Tetragonal MgHgSn2As4 from first principles

The starting structure is a calculated one from the Open Quantum Materials Database.

Structure relaxed by r2SCAN in the program VASP. Relaxed separately: the hybrid HSE06 (VASP) and PBEsol (VASP).

Computing times, on virtual CPUs of a shared Intel Xeon server
Method | k-points | One run
r2SCAN (VASP) | 6×6×6 | not given
PBEsol (VASP) | 6×6×6 | not given
TASK (GPAW) | 6×6×6 | 4.4 min on 4 CPUs
r2SCAN50 (VASP) | 3×3×3 | not given
HSE06 (VASP) | 3×3×3 | not given
One run is the wall time to compute the 8-atom cell from scratch, at fixed geometry with those k-points, plus any analysis of its bands, orbitals and charges, which differs between methods. Semilocal runs correct the energies, forces and stresses of r2SCAN50 (VASP) and HSE06 (VASP) for a coarse k-mesh, and a single run's time leaves them out.

Spin-orbit coupling is left out of the properties listed below, though the crystal holds Hg. The HSE06 k-mesh is coarse, which can put its gap about 0.1 eV off.

{"space_group": "I-4 (No. 82)", "abc_angstrom": [6.12, 6.12, 11.982], "angles": [90, 90, 90], "sites": [["Mg", "2a", 0, 0, 0], ["As", "8g", 0.2462, 0.2521, 0.1232], ["Sn", "2b", 0, 0, 0.5], ["Sn", "2c", 0, 0.5, 0.25], ["Hg", "2d", 0.5, 0, 0.25]]}

Property | Method and value
Band gap (eV) | r2SCAN gives 0.12, HSE06 gives 0.43, PBEsol gives 0.00
Formation energy (eV/atom) | r2SCAN gives −0.233, HSE06 gives −0.243, PBEsol gives −0.132
Volume per atom (Å³) | r2SCAN gives 28.05, HSE06 gives 27.95, PBEsol gives 27.87
Bulk modulus (GPa) | r2SCAN gives 54, PBEsol gives 53
Shear modulus (GPa) | r2SCAN gives 25, PBEsol gives 22
Debye temperature from elasticity (K) | r2SCAN gives 231, PBEsol gives 217

The r2SCAN gap is so narrow that the bands may be crossed or inverted. r2SCAN50 typically makes a semiconductor's gap 2.2 eV too wide. The hybrid r2SCAN50 in the program VASP disagrees on the band gap, giving 2.64 eV. GAM in the program VASP disagrees on the volume per atom, giving 30.39 Å³.

At 0 K, PBEsol finds no imaginary vibration at the zone centre.